Relaxed structures from a DFT study of W on Al's site in AlN (P63mc)

They can include metastable forms and reference structures, such as a clean host or a free molecule. Learned potentials proposed many of the starting structures, and made any amorphous part.

A periodic cell (Al77N78W, charge +3), relaxed in r2SCAN:
156
Lattice="10.8748 2.6908 4.9791 6.2141 5.3816 -9.9581 -1.5535 8.0724 9.9581" pbc="T T T"
Al 7.85 6.231 -7.421
N 4.672 6.283 -5.57
N 7.76 6.282 -5.566
N 10.866 6.278 -5.558
Al 4.671 4.481 -4.961
Al 7.767 4.479 -4.953
Al 9.324 7.177 -4.953
Al 12.413 7.168 -4.963
Al 6.216 7.174 -4.948
N 4.668 4.49 -3.07
N 7.771 4.488 -3.061
N 6.218 7.175 -3.067
N 9.323 7.173 -3.061
N 12.429 7.175 -3.064
N 15.537 7.176 -3.081
N 7.768 9.86 -3.071
N 10.875 9.865 -3.076
N 13.984 9.866 -3.083
Al 3.124 3.596 -2.495
Al 6.219 3.586 -2.483
Al 4.665 6.282 -2.475
Al 7.769 6.28 -2.472
Al 10.874 6.278 -2.471
Al 13.97 6.265 -2.475
Al 6.218 8.966 -2.475
Al 9.323 8.969 -2.48
Al 12.41 8.966 -2.475
Al 15.455 8.923 -2.445
N 1.558 0.895 -0.594
N 3.107 3.587 -0.588
N 6.211 3.582 -0.582
N 4.657 6.282 -0.58
N 7.765 6.28 -0.574
N 10.879 6.281 -0.555
N 13.992 6.283 -0.581
N 6.216 8.972 -0.58
N 9.328 8.971 -0.582
N 12.438 8.973 -0.583
N 4.66 11.661 -0.588
N 7.778 11.657 -0.59
N 10.88 11.657 -0.587
N 13.987 11.657 -0.584
Al 3.207 1.83 0.024
Al 4.678 4.498 0.006
Al 7.755 4.489 -0.007
Al 10.878 4.483 -0.019
Al 1.635 4.551 0.025
Al 3.114 7.191 0.007
Al 6.211 7.179 0.009
Al 9.312 7.185 -0.005
Al 12.444 7.186 -0.004
Al 4.661 9.844 0.009
Al 7.776 9.854 0.007
Al 10.88 9.868 0.006
Al 13.982 9.872 0.018
Al 6.231 12.453 0.026
Al 9.337 12.547 0.008
Al 12.428 12.551 0.007
N 0.001 1.793 1.821
N 3.106 1.793 1.897
N 1.553 4.481 1.896
N 4.653 4.482 1.902
N 7.756 4.488 1.909
N 10.876 4.483 1.945
N 3.107 7.176 1.903
N 6.209 7.179 1.908
N 9.313 7.183 1.911
N 12.441 7.183 1.909
N 4.66 9.872 1.904
N 7.765 9.87 1.905
N 10.876 9.867 1.906
N 13.989 9.866 1.908
N 15.539 12.55 1.908
N 6.213 12.559 1.898
N 9.319 12.558 1.905
N 12.428 12.552 1.906
Al 9.293 3.57 2.367
Al 10.877 6.312 2.368
Al 3.115 3.591 2.511
Al 6.199 3.58 2.487
Al 1.561 6.296 2.502
Al 4.658 6.28 2.493
Al 7.754 6.288 2.482
Al 3.11 8.968 2.496
Al 6.213 8.972 2.495
Al 9.32 8.987 2.488
Al 12.432 8.988 2.489
Al 4.662 11.647 2.514
Al 7.783 11.651 2.507
Al 10.874 11.66 2.498
Al 13.981 11.659 2.497
Al 9.338 14.34 2.506
Al 12.417 14.336 2.488
N 0.002 3.576 4.388
N 3.102 3.58 4.396
N 6.205 3.578 4.389
N 9.317 3.585 4.385
N 1.558 6.268 4.394
N 4.661 6.273 4.391
N 7.768 6.278 4.389
N 10.876 6.281 4.385
N 3.115 8.966 4.394
N 6.219 8.973 4.394
N 9.321 8.982 4.392
N 12.424 8.982 4.392
N 4.664 11.663 4.399
N 7.764 11.669 4.399
N 10.866 11.664 4.399
N 13.977 11.668 4.396
N 12.415 14.349 4.392
W 10.874 4.483 4.923
Al 1.561 4.481 4.997
Al 4.645 4.486 4.987
Al 7.669 4.523 5.003
Al 3.111 7.173 4.982
Al 6.192 7.188 4.983
Al 9.238 7.241 5.003
Al 1.574 9.869 4.972
Al 4.665 9.865 4.987
Al 7.758 9.882 4.991
Al 10.872 9.882 4.993
Al 12.417 12.545 4.99
Al 9.318 12.558 5.001
Al 13.965 15.144 5.005
N 0.003 7.162 6.887
N 3.11 7.173 6.881
N 6.219 7.173 6.879
N 9.321 7.173 6.875
N 1.567 9.871 6.886
N 4.666 9.868 6.884
N 7.77 9.868 6.89
N 10.876 9.864 6.892
N 9.323 12.556 6.906
N 12.428 12.556 6.89
Al 0.032 8.952 7.346
Al 1.57 6.266 7.466
Al 4.663 6.277 7.473
Al 7.755 6.285 7.49
Al 10.874 6.37 7.513
Al 3.126 8.961 7.463
Al 6.215 8.968 7.472
Al 9.318 8.986 7.482
Al 7.767 11.661 7.485
Al 10.877 11.659 7.483
N 3.116 8.96 9.366
N 6.218 8.961 9.372
N 9.326 8.958 9.377
N 7.768 11.656 9.402
N 10.881 11.656 9.4
Al 9.317 7.169 9.975
Al 7.768 9.847 9.951
Al 10.881 9.848 9.953
Al 4.678 9.862 9.96
N 4.659 9.864 11.86
N 7.768 9.852 11.867
Al 9.323 8.952 12.442

A periodic cell (Al77N78W, charge +1, atomic moments summing to 1.8 μB), relaxed in r2SCAN:
156
Lattice="10.8748 2.6908 4.9791 6.2141 5.3816 -9.9581 -1.5535 8.0724 9.9581" pbc="T T T"
Al 7.784 6.27 -7.455
N 4.664 6.281 -5.565
N 7.764 6.28 -5.562
N 10.869 6.274 -5.551
Al 4.665 4.487 -4.967
Al 7.768 4.486 -4.961
Al 6.215 7.176 -4.965
Al 9.32 7.173 -4.963
Al 12.416 7.168 -4.961
N 4.664 4.488 -3.068
N 7.77 4.487 -3.06
N 6.214 7.177 -3.07
N 9.321 7.171 -3.061
N 12.426 7.173 -3.059
N 15.535 7.171 -3.068
N 7.768 9.858 -3.073
N 10.873 9.865 -3.069
N 13.976 9.865 -3.07
Al 3.116 3.591 -2.485
Al 6.216 3.586 -2.481
Al 4.664 6.281 -2.477
Al 7.764 6.281 -2.476
Al 10.872 6.276 -2.465
Al 13.978 6.275 -2.472
Al 6.216 8.967 -2.477
Al 9.322 8.966 -2.479
Al 12.419 8.967 -2.472
Al 15.521 8.961 -2.479
N 3.105 3.585 -0.58
N 6.215 3.586 -0.581
N 4.662 6.28 -0.578
N 7.765 6.279 -0.578
N 10.877 6.27 -0.551
N 13.987 6.28 -0.577
N 6.217 8.97 -0.577
N 9.326 8.963 -0.581
N 12.432 8.969 -0.577
N 7.789 11.641 -0.585
N 4.664 11.667 -0.578
N 10.881 11.654 -0.579
N 13.984 11.66 -0.579
Al 3.183 1.801 0.027
Al 1.597 4.542 0.026
Al 4.669 4.489 0.01
Al 7.76 4.489 0.004
Al 10.878 4.483 0.04
Al 3.118 7.189 0.014
Al 6.214 7.177 0.013
Al 9.315 7.178 0.005
Al 12.439 7.181 0.006
Al 4.665 9.861 0.015
Al 7.777 9.854 0.012
Al 10.877 9.863 0.011
Al 13.984 9.869 0.011
Al 6.247 12.493 0.027
Al 9.335 12.55 0.012
Al 12.429 12.552 0.011
N 0.001 1.793 1.891
N 3.114 1.793 1.911
N 1.556 4.489 1.909
N 4.655 4.486 1.908
N 7.751 4.488 1.904
N 3.11 7.178 1.912
N 6.214 7.177 1.913
N 9.31 7.186 1.904
N 12.444 7.188 1.904
N 4.663 9.869 1.913
N 7.767 9.87 1.91
N 10.876 9.865 1.911
N 13.99 9.87 1.909
N 12.428 12.549 1.91
N 6.218 12.554 1.911
N 9.323 12.556 1.911
N 15.539 12.555 1.911
N 10.877 4.483 2.011
Al 9.27 3.556 2.448
Al 10.878 6.338 2.448
Al 3.108 3.588 2.507
Al 6.199 3.583 2.499
Al 1.558 6.287 2.506
Al 4.66 6.28 2.501
Al 7.763 6.281 2.494
Al 3.111 8.97 2.502
Al 6.216 8.972 2.502
Al 9.318 8.983 2.5
Al 12.437 8.985 2.498
Al 4.664 11.657 2.51
Al 7.776 11.658 2.51
Al 10.875 11.658 2.505
Al 13.984 11.661 2.502
Al 9.328 14.344 2.511
Al 12.421 14.335 2.502
N 9.2 3.517 4.364
N -0.001 3.584 4.391
N 3.1 3.583 4.401
N 6.185 3.58 4.398
N 1.556 6.275 4.4
N 4.659 6.278 4.4
N 7.771 6.275 4.399
N 10.876 6.417 4.364
N 3.112 8.969 4.4
N 6.217 8.97 4.402
N 9.312 8.994 4.401
N 12.438 8.996 4.399
N 4.663 11.662 4.404
N 7.765 11.667 4.406
N 10.868 11.66 4.405
N 13.985 11.668 4.403
N 12.41 14.33 4.403
W 10.877 4.482 4.801
Al 1.552 4.481 4.989
Al 4.643 4.486 4.993
Al 7.695 4.491 5.005
Al 3.108 7.176 4.99
Al 6.205 7.18 4.99
Al 9.278 7.231 5.005
Al 1.567 9.87 4.984
Al 4.664 9.867 4.99
Al 7.759 9.882 4.998
Al 10.874 9.876 4.996
Al 12.42 12.542 4.997
Al 9.319 12.556 5.002
Al 13.955 15.182 5.007
N 0.007 7.157 6.883
N 3.111 7.174 6.889
N 6.216 7.175 6.888
N 9.318 7.178 6.887
N 1.574 9.871 6.883
N 4.669 9.867 6.887
N 7.77 9.871 6.899
N 10.876 9.867 6.898
N 9.322 12.556 6.906
N 12.427 12.554 6.9
Al 0.056 8.939 7.428
Al 1.567 6.264 7.475
Al 4.664 6.276 7.481
Al 7.764 6.28 7.486
Al 10.874 6.295 7.479
Al 3.127 8.966 7.477
Al 6.217 8.968 7.479
Al 9.321 8.974 7.485
Al 7.768 11.663 7.494
Al 10.873 11.66 7.494
N 0.125 8.901 9.343
N 3.138 8.963 9.376
N 6.223 8.964 9.378
N 9.326 8.965 9.38
N 7.776 11.662 9.408
N 10.873 11.662 9.408
Al 9.321 7.171 9.97
Al 4.681 9.865 9.97
Al 7.772 9.853 9.964
Al 10.879 9.854 9.964
N 7.766 9.846 11.863
N 4.663 9.863 11.87
Al 9.325 8.962 12.454

A periodic cell (Al77N78W, charge -1), relaxed in r2SCAN:
156
Lattice="10.8748 2.6908 4.9791 6.2141 5.3816 -9.9581 -1.5535 8.0724 9.9581" pbc="T T T"
Al 7.744 6.295 -7.517
N 4.66 6.278 -5.586
N 7.761 6.283 -5.588
N 10.871 6.277 -5.557
Al 4.654 4.49 -4.981
Al 7.761 4.498 -4.983
Al 6.209 7.18 -5
Al 9.311 7.174 -4.986
Al 12.424 7.176 -4.97
N 4.655 4.486 -3.075
N 7.767 4.489 -3.079
N 6.213 7.178 -3.089
N 9.32 7.173 -3.081
N 12.425 7.175 -3.069
N 15.53 7.154 -3.054
N 7.765 9.863 -3.079
N 10.866 9.87 -3.066
N 13.96 9.874 -3.051
Al 3.092 3.58 -2.478
Al 6.211 3.591 -2.488
Al 4.663 6.279 -2.489
Al 7.764 6.282 -2.493
Al 10.872 6.276 -2.484
Al 13.976 6.273 -2.478
Al 6.212 8.97 -2.488
Al 9.316 8.967 -2.486
Al 12.42 8.969 -2.474
Al 15.555 8.981 -2.537
N 3.11 3.59 -0.572
N 6.219 3.588 -0.587
N 4.668 6.282 -0.584
N 7.768 6.28 -0.595
N 10.876 6.274 -0.588
N 13.978 6.276 -0.587
N 6.217 8.965 -0.583
N 9.328 8.958 -0.588
N 12.426 8.969 -0.58
N 7.795 11.621 -0.579
N 4.664 11.665 -0.571
N 10.881 11.655 -0.576
N 13.981 11.663 -0.574
Al 3.17 1.793 0.039
Al 1.582 4.54 0.036
Al 4.668 4.487 0.007
Al 7.771 4.489 0.004
Al 10.877 4.485 0.03
Al 3.123 7.192 0.008
Al 6.222 7.172 0.01
Al 9.325 7.168 0.004
Al 12.429 7.173 0.007
Al 7.78 9.847 0.011
Al 4.667 9.869 0.008
Al 10.876 9.86 0.012
Al 13.987 9.863 -0.003
Al 6.249 12.511 0.038
Al 9.327 12.555 0.011
Al 12.431 12.558 0.013
N -0.003 1.796 1.833
N 3.127 1.803 1.928
N 1.567 4.501 1.924
N 4.663 4.492 1.907
N 7.757 4.49 1.89
N 10.879 4.483 1.913
N 3.114 7.181 1.908
N 6.221 7.172 1.911
N 9.313 7.181 1.89
N 12.438 7.184 1.891
N 4.664 9.861 1.909
N 7.768 9.862 1.911
N 10.873 9.861 1.912
N 13.988 9.87 1.901
N 6.217 12.539 1.926
N 9.322 12.557 1.913
N 12.427 12.554 1.911
N 15.539 12.566 1.906
Al 3.109 3.594 2.504
Al 6.218 3.595 2.505
Al 9.303 3.578 2.517
Al 1.557 6.285 2.503
Al 4.665 6.281 2.502
Al 7.787 6.268 2.506
Al 10.876 6.301 2.516
Al 3.109 8.971 2.501
Al 6.217 8.966 2.501
Al 9.32 8.962 2.505
Al 12.435 8.967 2.497
Al 4.659 11.657 2.505
Al 7.77 11.658 2.505
Al 10.874 11.656 2.498
Al 13.987 11.665 2.492
Al 9.33 14.352 2.505
Al 12.438 14.351 2.506
N 9.092 3.459 4.379
N -0.006 3.59 4.371
N 3.095 3.591 4.402
N 6.165 3.589 4.402
N 1.556 6.284 4.398
N 4.655 6.283 4.403
N 7.764 6.279 4.409
N 10.875 6.542 4.377
N 3.107 8.971 4.396
N 6.21 8.973 4.402
N 9.296 9.007 4.402
N 12.452 9.012 4.397
N 4.657 11.659 4.403
N 7.761 11.67 4.401
N 10.866 11.654 4.396
N 13.989 11.67 4.396
N 12.403 14.313 4.402
W 10.875 4.485 4.48
Al 1.539 4.485 4.975
Al 4.636 4.488 4.993
Al 7.705 4.482 5.02
Al 3.103 7.181 4.994
Al 6.21 7.178 4.992
Al 9.292 7.226 5.018
Al 1.552 9.869 4.987
Al 4.656 9.869 4.99
Al 7.755 9.885 4.993
Al 10.872 9.863 4.986
Al 12.419 12.539 4.988
Al 9.319 12.557 4.985
Al 13.949 15.199 5.017
N 0.006 7.165 6.873
N 3.106 7.179 6.894
N 6.207 7.179 6.891
N 9.302 7.19 6.904
N 1.569 9.871 6.871
N 4.664 9.868 6.886
N 7.763 9.875 6.89
N 10.875 9.867 6.887
N 12.425 12.548 6.888
N 9.321 12.556 6.882
Al 10.872 6.256 7.42
Al 1.55 6.277 7.481
Al 4.657 6.28 7.484
Al 7.763 6.282 7.487
Al 0.024 8.959 7.494
Al 3.107 8.976 7.486
Al 6.214 8.973 7.48
Al 9.319 8.975 7.482
Al 7.767 11.667 7.478
Al 10.87 11.658 7.48
N 0.228 8.843 9.356
N 3.158 8.968 9.383
N 6.228 8.969 9.376
N 9.325 8.974 9.373
N 7.77 11.664 9.374
N 10.874 11.661 9.376
Al 9.326 7.179 9.958
Al 4.687 9.87 9.974
Al 7.777 9.868 9.966
Al 10.875 9.867 9.968
N 4.671 9.871 11.875
N 7.768 9.856 11.851
Al 9.324 8.991 12.46

A periodic cell (Al77N78W, charge -3), relaxed in r2SCAN:
156
Lattice="10.8748 2.6908 4.9791 6.2141 5.3816 -9.9581 -1.5535 8.0724 9.9581" pbc="T T T"
Al 7.753 6.29 -7.7
N 7.795 6.268 -5.608
N 4.635 6.266 -5.539
N 10.941 6.257 -5.514
Al 6.239 7.166 -5.067
Al 4.662 4.481 -4.982
Al 9.331 7.159 -5.034
Al 12.497 7.182 -4.972
N 4.675 4.48 -3.092
N 7.775 4.475 -3.106
N 6.226 7.173 -3.117
N 9.337 7.179 -3.103
N 12.447 7.185 -3.075
N 7.773 9.883 -3.058
N 10.874 9.878 -3.058
N 13.957 9.865 -3.068
N 15.554 7.159 -3.034
Al 3.123 3.574 -2.495
Al 6.221 3.583 -2.499
Al 4.683 6.27 -2.51
Al 7.777 6.276 -2.54
Al 10.888 6.285 -2.526
Al 14.002 6.281 -2.511
Al 6.222 8.959 -2.505
Al 9.32 8.97 -2.495
Al 12.427 8.973 -2.478
Al 15.53 8.968 -2.479
N 3.204 3.621 -0.627
N 6.244 3.581 -0.594
N 4.696 6.283 -0.602
N 7.784 6.273 -0.627
N 10.88 6.289 -0.632
N 13.982 6.284 -0.619
N 6.237 8.943 -0.594
N 9.329 8.968 -0.592
N 12.422 8.968 -0.58
N 4.678 11.55 -0.628
N 10.868 11.665 -0.559
N 13.975 11.651 -0.576
N 7.751 11.652 -0.534
Al 10.86 4.495 -0.07
Al 1.539 4.264 0.039
Al 4.695 4.494 -0.004
Al 7.782 4.485 -0.017
Al 3.11 7.12 -0.009
Al 6.239 7.165 -0.006
Al 9.328 7.172 -0.02
Al 12.433 7.166 -0.009
Al 4.67 9.822 -0.006
Al 7.772 9.866 0.015
Al 10.875 9.863 0.018
Al 13.98 9.854 0.019
Al 9.294 12.575 0.037
Al 12.429 12.556 0.025
Al 3.053 1.864 0.136
Al 6.123 12.567 0.132
N 10.856 4.491 1.797
N 1.576 4.475 1.941
N 4.687 4.5 1.905
N 7.772 4.493 1.869
N 12.434 7.149 1.878
N 3.124 7.158 1.891
N 6.227 7.172 1.899
N 9.32 7.163 1.867
N 4.669 9.835 1.898
N 7.798 9.828 1.918
N 10.892 9.843 1.921
N 13.977 9.846 1.918
N 9.355 12.54 1.944
N 15.532 12.534 1.893
N 12.449 12.554 1.925
N 3.256 1.82 2.046
N 6.262 12.422 2.041
N -0.081 1.839 2.089
Al 3.135 3.591 2.535
Al 6.235 3.592 2.505
Al 9.333 3.603 2.505
Al 1.576 6.255 2.472
Al 4.676 6.279 2.5
Al 7.78 6.271 2.495
Al 10.867 6.253 2.501
Al 3.126 8.945 2.475
Al 9.339 8.934 2.508
Al 12.438 8.918 2.529
Al 6.227 8.964 2.499
Al 4.673 11.633 2.527
Al 7.813 11.617 2.542
Al 10.904 11.64 2.513
Al 13.994 11.639 2.505
Al 9.397 14.339 2.549
Al 12.49 14.359 2.539
N 9.205 3.598 4.341
N 10.803 6.36 4.336
N 0.005 3.622 4.418
N 3.115 3.608 4.431
N 6.193 3.597 4.402
N 1.575 6.278 4.369
N 4.657 6.287 4.406
N 7.738 6.293 4.394
N 12.447 8.893 4.418
N 3.125 8.953 4.367
N 6.213 8.972 4.403
N 9.314 8.971 4.403
N 4.655 11.634 4.422
N 7.812 11.641 4.439
N 10.912 11.63 4.413
N 13.989 11.611 4.4
N 12.503 14.354 4.43
W 11.405 4.178 4.893
Al 1.587 9.879 4.915
Al 6.229 12.57 4.924
Al 1.556 4.494 4.997
Al 4.662 4.49 5.001
Al 7.771 4.491 4.984
Al 3.101 7.177 4.997
Al 6.21 7.179 4.995
Al 9.318 7.156 4.984
Al 10.905 9.811 4.979
Al 4.656 9.855 5.002
Al 7.775 9.856 4.993
Al 9.362 12.539 4.999
Al 12.467 12.56 4.983
Al 14.165 15.361 5.021
N 0.001 7.116 6.773
N 1.602 9.89 6.772
N 3.094 7.185 6.905
N 6.206 7.172 6.897
N 9.305 7.184 6.886
N 4.656 9.848 6.901
N 10.883 9.85 6.886
N 7.759 9.853 6.884
N 9.341 12.544 6.894
N 12.443 12.542 6.887
Al 0.021 8.953 7.186
Al 7.765 11.653 7.439
Al 1.526 6.3 7.523
Al 4.648 6.286 7.499
Al 7.772 6.267 7.479
Al 10.875 6.282 7.479
Al 3.073 8.983 7.526
Al 6.209 8.962 7.49
Al 9.316 8.958 7.457
Al 10.893 11.643 7.459
N 0.338 8.774 8.947
N 9.308 8.956 9.342
N 7.766 11.649 9.33
N 3.113 8.992 9.428
N 6.222 8.962 9.383
N 10.884 11.649 9.361
Al 10.877 9.824 9.896
Al 9.322 7.167 9.962
Al 4.669 9.865 9.989
Al 7.777 9.867 9.957
N 7.8 9.87 11.842
N 4.727 9.865 11.891
Al 9.342 8.955 12.444

A periodic cell (Al77N78W, charge -2, atomic moments summing to 3.6 μB), relaxed in r2SCAN:
156
Lattice="10.8748 2.6908 4.9791 6.2141 5.3816 -9.9581 -1.5535 8.0724 9.9581" pbc="T T T"
N 6.215 7.174 -7.57
Al 7.802 6.262 -7.426
N 10.902 6.277 -5.555
N 7.823 6.25 -5.51
N 4.603 6.253 -5.514
Al 6.213 7.177 -5.092
Al 4.648 4.474 -4.969
Al 9.345 7.177 -4.969
Al 12.459 7.189 -4.984
N 4.661 4.475 -3.075
N 7.763 4.475 -3.074
N 6.207 7.18 -3.127
N 9.329 7.187 -3.074
N 12.427 7.178 -3.081
N 15.522 7.155 -3.053
N 7.771 9.882 -3.066
N 10.865 9.877 -3.078
N 13.952 9.864 -3.053
Al 3.101 3.584 -2.493
Al 6.208 3.579 -2.492
Al 4.663 6.281 -2.52
Al 7.755 6.287 -2.534
Al 10.876 6.281 -2.502
Al 13.976 6.271 -2.496
Al 6.211 8.965 -2.519
Al 9.317 8.98 -2.49
Al 12.412 8.973 -2.486
Al 15.503 8.954 -2.451
N 3.127 3.599 -0.601
N 6.213 3.587 -0.599
N 4.669 6.28 -0.609
N 7.757 6.285 -0.631
N 10.871 6.283 -0.609
N 13.975 6.271 -0.604
N 6.214 8.962 -0.607
N 9.315 8.976 -0.597
N 12.405 8.975 -0.589
N 4.664 11.638 -0.602
N 7.756 11.653 -0.57
N 10.863 11.665 -0.58
N 13.971 11.663 -0.576
Al 3.054 1.81 0.02
Al 1.538 4.426 0.017
Al 4.662 4.488 -0.005
Al 7.76 4.496 -0.031
Al 10.873 4.485 -0.035
Al 3.112 7.164 -0.006
Al 6.213 7.176 -0.013
Al 9.307 7.178 -0.034
Al 12.43 7.178 -0.021
Al 4.665 9.863 -0.01
Al 7.759 9.866 -0.002
Al 10.86 9.867 0.008
Al 13.958 9.866 0.019
Al 6.176 12.6 0.019
Al 9.3 12.57 0.006
Al 12.419 12.561 0.007
N 10.875 4.483 1.843
N 9.303 7.175 1.849
N 3.142 1.789 1.935
N 1.565 4.509 1.93
N 4.664 4.484 1.9
N 7.755 4.501 1.851
N 3.115 7.182 1.896
N 6.209 7.18 1.889
N 12.444 7.178 1.859
N 4.665 9.871 1.895
N 7.775 9.855 1.901
N 10.87 9.857 1.908
N 13.963 9.869 1.916
N 6.237 12.535 1.933
N 9.33 12.554 1.911
N 12.422 12.561 1.906
N 15.52 12.558 1.908
Al 9.312 3.586 2.43
Al 10.873 6.284 2.43
Al 3.106 3.587 2.5
Al 6.229 3.598 2.499
Al 1.562 6.291 2.488
Al 4.662 6.277 2.485
Al 7.767 6.279 2.474
Al 9.32 8.944 2.5
Al 12.423 8.949 2.509
Al 3.114 8.972 2.478
Al 6.216 8.971 2.483
Al 7.78 11.645 2.498
Al 4.664 11.668 2.497
Al 10.877 11.652 2.497
Al 13.974 11.661 2.496
Al 9.345 14.352 2.503
Al 12.448 14.36 2.507
N 9.179 3.508 4.246
N 10.873 6.438 4.246
N 3.108 3.593 4.403
N 6.212 3.606 4.399
N -0.002 3.651 4.444
N 1.562 6.294 4.387
N 4.652 6.287 4.388
N 7.742 6.291 4.369
N 3.112 8.97 4.376
N 6.205 8.972 4.386
N 9.308 8.956 4.398
N 12.443 8.957 4.404
N 7.78 11.647 4.399
N 10.879 11.645 4.394
N 4.659 11.66 4.399
N 13.985 11.652 4.392
N 12.449 14.338 4.404
Al 1.559 4.504 4.996
Al 4.665 4.491 4.98
Al 7.821 4.5 4.991
Al 9.334 7.115 4.991
Al 3.105 7.185 4.987
Al 6.211 7.176 4.976
Al 10.876 9.837 4.971
Al 1.555 9.866 4.958
Al 4.656 9.867 4.98
Al 7.771 9.852 4.976
Al 6.225 12.542 4.989
Al 9.331 12.552 4.977
Al 12.434 12.552 4.976
Al 14.027 15.29 4.993
W 10.874 4.486 5.263
N -0.006 7.16 6.84
N 1.565 9.877 6.838
N 3.1 7.184 6.89
N 6.209 7.174 6.88
N 9.306 7.196 6.904
N 4.653 9.858 6.878
N 7.758 9.869 6.875
N 10.873 9.865 6.874
N 12.427 12.549 6.874
N 9.321 12.556 6.875
Al 0.006 8.966 7.416
Al 1.537 6.293 7.491
Al 4.654 6.284 7.477
Al 7.769 6.275 7.479
Al 10.874 6.314 7.508
Al 3.09 8.979 7.49
Al 6.208 8.967 7.465
Al 9.314 8.976 7.462
Al 7.763 11.66 7.458
Al 10.876 11.655 7.455
N 0.142 8.89 9.231
N 7.761 11.661 9.349
N 10.876 11.657 9.348
N 3.11 8.986 9.388
N 6.206 8.968 9.361
N 9.313 8.978 9.355
Al 7.762 9.865 9.938
Al 10.871 9.861 9.939
Al 9.309 7.19 9.971
Al 4.658 9.872 9.966
N 7.773 9.85 11.817
N 4.68 9.871 11.867
Al 9.321 8.974 12.444

A periodic cell (Al77N78W, atomic moments summing to 0.9 μB), relaxed in r2SCAN:
156
Lattice="10.8748 2.6908 4.9791 6.2141 5.3816 -9.9581 -1.5535 8.0724 9.9581" pbc="T T T"
Al 7.758 6.285 -7.482
N 4.661 6.281 -5.574
N 7.763 6.281 -5.57
N 10.872 6.273 -5.547
Al 4.66 4.492 -4.973
Al 7.765 4.493 -4.967
Al 6.211 7.178 -4.981
Al 9.316 7.172 -4.97
Al 12.42 7.174 -4.959
N 4.661 4.487 -3.069
N 7.769 4.487 -3.063
N 6.213 7.177 -3.076
N 9.321 7.17 -3.065
N 12.424 7.174 -3.057
N 15.532 7.163 -3.059
N 7.767 9.857 -3.074
N 10.869 9.867 -3.063
N 13.967 9.87 -3.052
Al 3.107 3.586 -2.479
Al 6.214 3.589 -2.481
Al 4.663 6.28 -2.48
Al 7.763 6.282 -2.481
Al 10.872 6.274 -2.466
Al 13.978 6.277 -2.472
Al 6.214 8.967 -2.48
Al 9.32 8.964 -2.479
Al 12.421 8.969 -2.467
Al 15.549 8.974 -2.512
N 3.103 3.587 -0.574
N 6.214 3.587 -0.58
N 4.663 6.281 -0.578
N 7.764 6.281 -0.584
N 10.875 6.268 -0.556
N 13.983 6.279 -0.578
N 6.215 8.97 -0.577
N 9.327 8.959 -0.58
N 12.428 8.967 -0.572
N 7.793 11.628 -0.579
N 4.662 11.671 -0.573
N 10.881 11.653 -0.573
N 13.98 11.661 -0.57
Al 3.188 1.803 0.04
Al 1.571 4.53 0.035
Al 4.664 4.49 0.012
Al 7.761 4.491 0.009
Al 3.116 7.189 0.014
Al 6.215 7.176 0.015
Al 9.316 7.173 0.01
Al 12.434 7.177 0.012
Al 7.779 9.848 0.016
Al 4.663 9.868 0.015
Al 10.875 9.86 0.016
Al 13.986 9.865 0.006
Al 6.249 12.492 0.039
Al 9.332 12.55 0.016
Al 12.429 12.554 0.018
Al 10.874 4.484 0.055
N 0.004 1.791 1.859
N 3.123 1.794 1.922
N 1.561 4.495 1.919
N 4.656 4.489 1.91
N 7.752 4.491 1.899
N 3.11 7.18 1.913
N 6.212 7.177 1.915
N 9.309 7.182 1.901
N 12.443 7.184 1.903
N 4.662 9.868 1.914
N 7.766 9.866 1.915
N 10.873 9.861 1.917
N 13.988 9.87 1.908
N 6.222 12.546 1.921
N 9.324 12.555 1.916
N 12.426 12.55 1.916
N 15.538 12.559 1.912
N 10.876 4.483 2.007
Al 3.106 3.589 2.508
Al 6.205 3.59 2.508
Al 9.273 3.554 2.494
Al 1.557 6.283 2.506
Al 4.659 6.281 2.506
Al 7.767 6.278 2.504
Al 10.881 6.335 2.498
Al 3.11 8.971 2.504
Al 6.214 8.971 2.506
Al 9.316 8.972 2.51
Al 12.436 8.977 2.504
Al 4.661 11.661 2.509
Al 7.774 11.658 2.514
Al 10.874 11.655 2.508
Al 13.985 11.662 2.502
Al 9.33 14.346 2.515
Al 12.428 14.339 2.512
N 9.134 3.506 4.372
N -0.005 3.587 4.382
N 3.097 3.585 4.404
N 6.172 3.586 4.405
N 1.557 6.278 4.402
N 4.655 6.28 4.405
N 7.761 6.28 4.408
N 10.856 6.476 4.374
N 3.11 8.969 4.401
N 6.213 8.973 4.406
N 9.301 9 4.408
N 12.442 9 4.403
N 4.66 11.662 4.407
N 7.764 11.669 4.41
N 10.868 11.657 4.407
N 13.985 11.669 4.404
N 12.409 14.325 4.41
W 10.93 4.443 4.617
Al 1.544 4.479 4.982
Al 4.637 4.487 4.997
Al 7.698 4.49 5.021
Al 3.104 7.178 4.995
Al 6.205 7.18 4.996
Al 9.283 7.226 5.019
Al 1.565 9.871 4.985
Al 4.66 9.869 4.993
Al 7.757 9.884 5.002
Al 10.871 9.868 4.997
Al 12.419 12.543 5
Al 9.32 12.556 5.002
Al 13.952 15.211 5.016
N 0.01 7.154 6.877
N 3.108 7.176 6.895
N 6.21 7.178 6.894
N 9.308 7.182 6.904
N 1.579 9.871 6.876
N 4.669 9.868 6.889
N 7.767 9.874 6.903
N 10.874 9.867 6.901
N 9.321 12.556 6.903
N 12.423 12.551 6.903
Al 10.876 6.264 7.444
Al 0.06 8.935 7.441
Al 1.562 6.263 7.481
Al 4.661 6.276 7.487
Al 7.762 6.28 7.493
Al 3.124 8.97 7.484
Al 6.216 8.97 7.485
Al 9.319 8.97 7.489
Al 7.768 11.665 7.495
Al 10.869 11.659 7.497
N 0.202 8.86 9.335
N 3.152 8.965 9.383
N 6.227 8.966 9.382
N 9.325 8.968 9.382
N 7.773 11.664 9.404
N 10.87 11.662 9.409
Al 9.323 7.172 9.966
Al 4.686 9.867 9.977
Al 7.774 9.859 9.971
Al 10.878 9.854 9.966
N 7.768 9.847 11.863
N 4.668 9.867 11.878
Al 9.325 8.972 12.46
